Relaxed structures: InN

In InN, one N atom in 16 was replaced by C, O or Ge. All runs used one cell of 32 atoms, in which the atoms and the lattice relaxed.

C substituting for N in InN (F-43m), 1 in 16, relaxed in r2SCAN (VASP):
{"group": "I-43m", "cell": {"a": 10.026}, "sites": [["C", "2a", 0, 0, 0], ["In", "8c", 0.1251, 0.1251, 0.8749], ["In", "24g", 0.1244, 0.1244, 0.3742], ["N", "6b", 0, 0, 0.5], ["N", "24g", 0.0006, 0.2513, 0.7487]]}

C substituting for N in InN (F-43m), 1 in 16, relaxed in PBE (VASP):
{"group": "I-43m", "cell": {"a": 10.12}, "sites": [["C", "2a", 0, 0, 0], ["In", "8c", 0.1249, 0.1249, 0.8751], ["In", "24g", 0.1244, 0.1244, 0.3743], ["N", "6b", 0, 0, 0.5], ["N", "24g", 0.0005, 0.2512, 0.7488]]}

O substituting for N in InN (F-43m), 1 in 16, relaxed in r2SCAN (VASP):
{"group": "I-43m", "cell": {"a": 10.03}, "sites": [["In", "8c", 0.1288, 0.1288, 0.8712], ["In", "24g", 0.1244, 0.3752, 0.6248], ["N", "6b", 0, 0, 0.5], ["N", "24g", 0.0008, 0.2494, 0.2494], ["O", "2a", 0, 0, 0]]}

O substituting for N in InN (F-43m), 1 in 16, relaxed in PBE (VASP):
{"group": "I-43m", "cell": {"a": 10.125}, "sites": [["In", "8c", 0.1291, 0.1291, 0.8709], ["In", "24g", 0.1245, 0.3753, 0.6247], ["N", "6b", 0, 0, 0.5], ["N", "24g", 0.0007, 0.2495, 0.2495], ["O", "2a", 0, 0, 0]]}

Ge substituting for N in InN (F-43m), 1 in 16, relaxed in r2SCAN (VASP):
{"group": "I-43m", "cell": {"a": 10.143}, "sites": [["Ge", "2a", 0, 0, 0], ["In", "8c", 0.1422, 0.1422, 0.8578], ["In", "24g", 0.1213, 0.1213, 0.3733], ["N", "6b", 0, 0, 0.5], ["N", "24g", 0.0002, 0.2562, 0.7438]]}

Ge substituting for N in InN (F-43m), 1 in 16, relaxed in PBE (VASP):
{"group": "I-43m", "cell": {"a": 10.242}, "sites": [["Ge", "2a", 0, 0, 0], ["In", "8c", 0.1424, 0.1424, 0.8576], ["In", "24g", 0.1214, 0.1214, 0.3735], ["N", "6b", 0, 0, 0.5], ["N", "24g", 0.0002, 0.256, 0.744]]}
